Computed properties of Fe3PtMn2 (Cmmm)

This crystal was derived from Fe3PtPd2 (Cmmm) by replacing Pd by Mn.

The geometry is from PBEsol (420 eV cutoff) under symmetry constraints. Values from the machine-learned potential MACE-MPA-0 follow a separate relaxation.

Computing times, on virtual CPUs of a shared AMD EPYC server
Method | k-points | One run
PBEsol | 10×10×10 | 2.2 min on 1 CPU
MACE-MPA-0 | n/a | under 1 s on 1 CPU
PBEsol+DMFT (w2dynamics) | 10×10×10 | not given
One run is the wall time to compute the 6-atom cell from scratch, at fixed geometry with those k-points, plus any analysis of its bands, orbitals and charges, which differs between methods. DMFT's k-points and times are for primitive cells, which can have fewer atoms, and one run covers its bands and all the iterations of its loop.

The formation energy's elemental references include antiferromagnetic fcc Mn. Bulk Fe3PtMn2 was computed with parallel spins. At its relaxed geometry under PBEsol, the lower of two antiparallel starts ends within 15 meV per magnetic atom, so the true order is left open.

Property | Method and value
Formation energy (eV/atom) | MACE-MPA-0 gives −0.030
Volume per atom (Å³) | MACE-MPA-0 gives 12.39
Bulk modulus (GPa) | MACE-MPA-0 gives 120

r2SCAN in a DFT program has no result, as it relaxes the crystal to another structure. Dynamical mean-field theory (PBEsol+DMFT in w2dynamics; U = 6.6 eV and J = 0.82 eV on Fe d; U = 6 eV and J = 0.76 eV on Mn d) describes the paramagnet at 600 K. Such results depend on U and J. The paramagnet is a metal whose quasiparticles are damped, so its mass enhancement is rough. It has a mass enhancement of 2.5 and unscreened d moments of up to 1.3 μB.

At 0 K, PBEsol finds no imaginary vibration at the zone centre.

The crystal is orthorhombic, Cmmm (No. 65), with a = 3.556 Å, b = 10.642 Å, c = 3.624 Å. Its sites are Fe 2a (0, 0, 0), 4i (0, 0.3273, 0); Mn 4j (0, 0.1716, 1/2); Pt 2c (0, 1/2, 1/2).